Computed properties of Ca2CdC3N6 (C2/m)

Ca2CdC3N6 was built from CaCN2 (R-3m) by replacing 33.3% of the Ca by Cd in an ordered pattern.

How was it computed?
PBEsol: plane-wave DFT (VASP), gave the structure
r2SCAN0: hybrid DFT (VASP), at the PBEsol geometry
MACE-MPA-0: machine-learned potential, relaxed for itself
r2SCAN: meta-GGA DFT (VASP), at the PBEsol geometry

Computing times, on virtual CPUs of a shared Intel Xeon server
Method | k-points | One run
PBEsol (VASP) | 5×5×5 | 3 min on 1 CPU
r2SCAN (VASP) | 5×5×5 | 5.2 min on 2 CPUs
r2SCAN0 (VASP) | 3×3×3 | 4.4 min on 8 CPUs
MACE-MPA-0 | n/a | under 1 s on 1 CPU
One run is the wall time to compute the 12-atom cell from scratch, at fixed geometry with those k-points, plus any analysis of its bands, orbitals and charges, which differs between methods.

The r2SCAN0 k-mesh misses a band edge, which was reached by a step of 0.14 eV along the PBEsol bands. The formation energy's elemental references include diamond-cubic C.

Where are the atoms?
The crystal is monoclinic, C2/m (No. 12), with a = 6.252 Å, b = 10.804 Å, c = 5.343 Å, β = 112.8°. Its sites are C 2d (0, 1/2, 1/2), 4h (0, 0.1618, 1/2); N 4i (0.410, 0, 0.249), 8j (0.082, 0.1632, 0.751); Cd 2a (0, 0, 0); Ca 4g (0, 0.3330, 0). Ca has 6 N at 2.43 to 2.44 Å; Cd has 6 N at 2.38 to 2.39 Å.

What does the calculation predict?
Band gap (eV): PBEsol gives 2.93, r2SCAN0 gives 5.24, r2SCAN gives 3.43
Formation energy (eV/atom): PBEsol gives −0.622, MACE-MPA-0 gives −0.667
Volume per atom (Å³): PBEsol gives 13.86, MACE-MPA-0 gives 14.56
Mean static permittivity: PBEsol gives 9.5
Bulk modulus (GPa): PBEsol gives 81, MACE-MPA-0 gives 75
Harmonic-mean electron mass (m_e): PBEsol gives 0.947, r2SCAN gives 0.858
Harmonic-mean hole mass (m_e): PBEsol gives 1.08, r2SCAN gives 1.11
Mean electronic permittivity: PBEsol gives 3.79

In PBEsol the gap is indirect; the valence edge is mainly N p.

What is known of its stability?
At 0 K, PBEsol finds no imaginary vibration at the zone centre.